Relaxed structures: Sc4P3S

In Sc4P3S, every P atom was replaced by As, W or Bi. Each began in the structure of Sc4P3S, and the atoms and the lattice relaxed within its symmetry.

Sc4P3S (Cmmm), relaxed in BEEF-vdW (VASP):
{"group": "Cmmm", "cell": {"a": 7.499, "b": 10.591, "c": 3.743}, "sites": [["P", "2c", 0, 0.5, 0.5], ["P", "4e", 0.25, 0.25, 0], ["S", "2d", 0, 0, 0.5], ["Sc", "4g", 0.2441, 0.5, 0], ["Sc", "4j", 0, 0.2523, 0.5]]}

Sc4P3S (Cmmm), relaxed in r2SCAN+D3(BJ) (our DFT code):
{"group": "Cmmm", "cell": {"a": 7.445, "b": 10.517, "c": 3.717}, "sites": [["P", "2c", 0, 0.5, 0.5], ["P", "4e", 0.25, 0.25, 0], ["S", "2d", 0, 0, 0.5], ["Sc", "4g", 0.2451, 0.5, 0], ["Sc", "4j", 0, 0.2519, 0.5]]}

Sc4P3S (Cmmm), relaxed in HISS (our DFT code):
{"group": "Cmmm", "cell": {"a": 7.465, "b": 10.534, "c": 3.727}, "sites": [["P", "2c", 0, 0.5, 0.5], ["P", "4e", 0.25, 0.25, 0], ["S", "2d", 0, 0, 0.5], ["Sc", "4g", 0.2439, 0.5, 0], ["Sc", "4j", 0, 0.2524, 0.5]]}

Sc4As3S (Cmmm), relaxed in BEEF-vdW (VASP):
{"group": "Cmmm", "cell": {"a": 7.698, "b": 10.876, "c": 3.845}, "sites": [["As", "2c", 0, 0.5, 0.5], ["As", "4e", 0.25, 0.25, 0], ["S", "2d", 0, 0, 0.5], ["Sc", "4g", 0.2498, 0.5, 0], ["Sc", "4j", 0, 0.2495, 0.5]]}

Sc4As3S (Cmmm), relaxed in r2SCAN+D3(BJ) (our DFT code):
{"group": "Cmmm", "cell": {"a": 7.611, "b": 10.757, "c": 3.804}, "sites": [["As", "2c", 0, 0.5, 0.5], ["As", "4e", 0.25, 0.25, 0], ["S", "2d", 0, 0, 0.5], ["Sc", "4g", 0.2499, 0.5, 0], ["Sc", "4j", 0, 0.2496, 0.5]]}

Sc4As3S (Cmmm), relaxed in HSE06 (our DFT code):
{"group": "Cmmm", "cell": {"a": 7.644, "b": 10.794, "c": 3.82}, "sites": [["As", "2c", 0, 0.5, 0.5], ["As", "4e", 0.25, 0.25, 0], ["S", "2d", 0, 0, 0.5], ["Sc", "4g", 0.2494, 0.5, 0], ["Sc", "4j", 0, 0.2498, 0.5]]}

Sc4As3S (Cmmm), relaxed in HISS (our DFT code):
{"group": "Cmmm", "cell": {"a": 7.637, "b": 10.784, "c": 3.817}, "sites": [["As", "2c", 0, 0.5, 0.5], ["As", "4e", 0.25, 0.25, 0], ["S", "2d", 0, 0, 0.5], ["Sc", "4g", 0.2487, 0.5, 0], ["Sc", "4j", 0, 0.2501, 0.5]]}

Sc4W3S (Cmmm), unstable to distortion according to a learned potential, relaxed in PBEsol (our DFT code):
{"group": "Cmmm", "cell": {"a": 9.498, "b": 10.678, "c": 2.912}, "sites": [["S", "2d", 0, 0, 0.5], ["Sc", "4g", 0.2201, 0, 0], ["Sc", "4j", 0, 0.2312, 0.5], ["W", "2c", 0, 0.5, 0.5], ["W", "4e", 0.25, 0.25, 0]]}

Sc4W3S (Cmmm), unstable to distortion according to a learned potential, relaxed in BEEF-vdW (VASP):
{"group": "Cmmm", "cell": {"a": 9.634, "b": 10.822, "c": 2.963}, "sites": [["S", "2d", 0, 0, 0.5], ["Sc", "4g", 0.2202, 0, 0], ["Sc", "4j", 0, 0.2314, 0.5], ["W", "2c", 0, 0.5, 0.5], ["W", "4e", 0.25, 0.25, 0]]}

Sc4W3S (Cmmm), unstable to distortion according to a learned potential, relaxed in r2SCAN+D3(BJ) (our DFT code):
{"group": "Cmmm", "cell": {"a": 9.584, "b": 10.686, "c": 2.93}, "sites": [["S", "2d", 0, 0, 0.5], ["Sc", "4g", 0.2187, 0, 0], ["Sc", "4j", 0, 0.2322, 0.5], ["W", "2c", 0, 0.5, 0.5], ["W", "4e", 0.25, 0.25, 0]]}

Sc4W3S (Cmmm), unstable to distortion according to a learned potential, relaxed in HSE06 (our DFT code):
{"group": "Cmmm", "cell": {"a": 9.653, "b": 10.726, "c": 2.949}, "sites": [["S", "2d", 0, 0, 0.5], ["Sc", "4g", 0.2171, 0, 0], ["Sc", "4j", 0, 0.2315, 0.5], ["W", "2c", 0, 0.5, 0.5], ["W", "4e", 0.25, 0.25, 0]]}

Sc4W3S (Cmmm), unstable to distortion according to a learned potential, relaxed in HISS (our DFT code):
{"group": "Cmmm", "cell": {"a": 9.73, "b": 10.675, "c": 2.945}, "sites": [["S", "2d", 0, 0, 0.5], ["Sc", "4g", 0.2147, 0, 0], ["Sc", "4j", 0, 0.2316, 0.5], ["W", "2c", 0, 0.5, 0.5], ["W", "4e", 0.25, 0.25, 0]]}

Sc4Bi3S (Cmmm), relaxed in PBEsol (our DFT code):
{"group": "Cmmm", "cell": {"a": 8.203, "b": 11.512, "c": 4.039}, "sites": [["Bi", "2c", 0, 0.5, 0.5], ["Bi", "4e", 0.25, 0.25, 0], ["S", "2d", 0, 0, 0.5], ["Sc", "4g", 0.2253, 0, 0], ["Sc", "4j", 0, 0.2351, 0.5]]}

Sc4Bi3S (Cmmm), relaxed in BEEF-vdW (VASP):
{"group": "Cmmm", "cell": {"a": 8.368, "b": 11.756, "c": 4.131}, "sites": [["Bi", "2c", 0, 0.5, 0.5], ["Bi", "4e", 0.25, 0.25, 0], ["S", "2d", 0, 0, 0.5], ["Sc", "4g", 0.2284, 0, 0], ["Sc", "4j", 0, 0.2345, 0.5]]}

Sc4Bi3S (Cmmm), relaxed in r2SCAN+D3(BJ) (our DFT code):
{"group": "Cmmm", "cell": {"a": 8.226, "b": 11.573, "c": 4.075}, "sites": [["Bi", "2c", 0, 0.5, 0.5], ["Bi", "4e", 0.25, 0.25, 0], ["S", "2d", 0, 0, 0.5], ["Sc", "4g", 0.23, 0, 0], ["Sc", "4j", 0, 0.2377, 0.5]]}

Sc4Bi3S (Cmmm), relaxed in HSE06 (our DFT code):
{"group": "Cmmm", "cell": {"a": 8.248, "b": 11.613, "c": 4.098}, "sites": [["Bi", "2c", 0, 0.5, 0.5], ["Bi", "4e", 0.25, 0.25, 0], ["S", "2d", 0, 0, 0.5], ["Sc", "4g", 0.2318, 0, 0], ["Sc", "4j", 0, 0.2379, 0.5]]}

Sc4Bi3S (Cmmm), relaxed in HISS (our DFT code):
{"group": "Cmmm", "cell": {"a": 8.243, "b": 11.604, "c": 4.098}, "sites": [["Bi", "2c", 0, 0.5, 0.5], ["Bi", "4e", 0.25, 0.25, 0], ["S", "2d", 0, 0, 0.5], ["Sc", "4g", 0.2335, 0, 0], ["Sc", "4j", 0, 0.2394, 0.5]]}

Sc4As3S (Cmmm), held on the lattice of Sc4P3S, relaxed in r2SCAN (our DFT code):
{"group": "Cmmm", "cell": {"a": 7.49, "b": 10.58, "c": 3.74}, "sites": [["As", "2c", 0, 0.5, 0.5], ["As", "4e", 0.25, 0.25, 0], ["S", "2d", 0, 0, 0.5], ["Sc", "4g", 0.249, 0, 0], ["Sc", "4j", 0, 0.2491, 0.5]]}

Sc4As3S (Cmmm), held on the lattice of Sc4P3S, relaxed in PBEsol (our DFT code):
{"group": "Cmmm", "cell": {"a": 7.397, "b": 10.45, "c": 3.693}, "sites": [["As", "2c", 0, 0.5, 0.5], ["As", "4e", 0.25, 0.25, 0], ["S", "2d", 0, 0, 0.5], ["Sc", "4g", 0.2472, 0, 0], ["Sc", "4j", 0, 0.2483, 0.5]]}

Sc4As3S (Cmmm), held on the lattice of Sc4P3S, relaxed in BEEF-vdW (VASP):
{"group": "Cmmm", "cell": {"a": 7.499, "b": 10.591, "c": 3.743}, "sites": [["As", "2c", 0, 0.5, 0.5], ["As", "4e", 0.25, 0.25, 0], ["S", "2d", 0, 0, 0.5], ["Sc", "4g", 0.2482, 0, 0], ["Sc", "4j", 0, 0.2487, 0.5]]}

Sc4As3S (Cmmm), held on the lattice of Sc4P3S, relaxed in r2SCAN+D3(BJ) (our DFT code):
{"group": "Cmmm", "cell": {"a": 7.445, "b": 10.517, "c": 3.717}, "sites": [["As", "2c", 0, 0.5, 0.5], ["As", "4e", 0.25, 0.25, 0], ["S", "2d", 0, 0, 0.5], ["Sc", "4g", 0.2486, 0, 0], ["Sc", "4j", 0, 0.249, 0.5]]}

Sc4As3S (Cmmm), held on the lattice of Sc4P3S, relaxed in HSE06 (our DFT code):
{"group": "Cmmm", "cell": {"a": 7.47, "b": 10.541, "c": 3.729}, "sites": [["As", "2c", 0, 0.5, 0.5], ["As", "4e", 0.25, 0.25, 0], ["S", "2d", 0, 0, 0.5], ["Sc", "4g", 0.249, 0, 0], ["Sc", "4j", 0, 0.2491, 0.5]]}

Sc4As3S (Cmmm), held on the lattice of Sc4P3S, relaxed in HISS (our DFT code):
{"group": "Cmmm", "cell": {"a": 7.465, "b": 10.534, "c": 3.727}, "sites": [["As", "2c", 0, 0.5, 0.5], ["As", "4e", 0.25, 0.25, 0], ["S", "2d", 0, 0, 0.5], ["Sc", "4g", 0.2497, 0, 0], ["Sc", "4j", 0, 0.2494, 0.5]]}
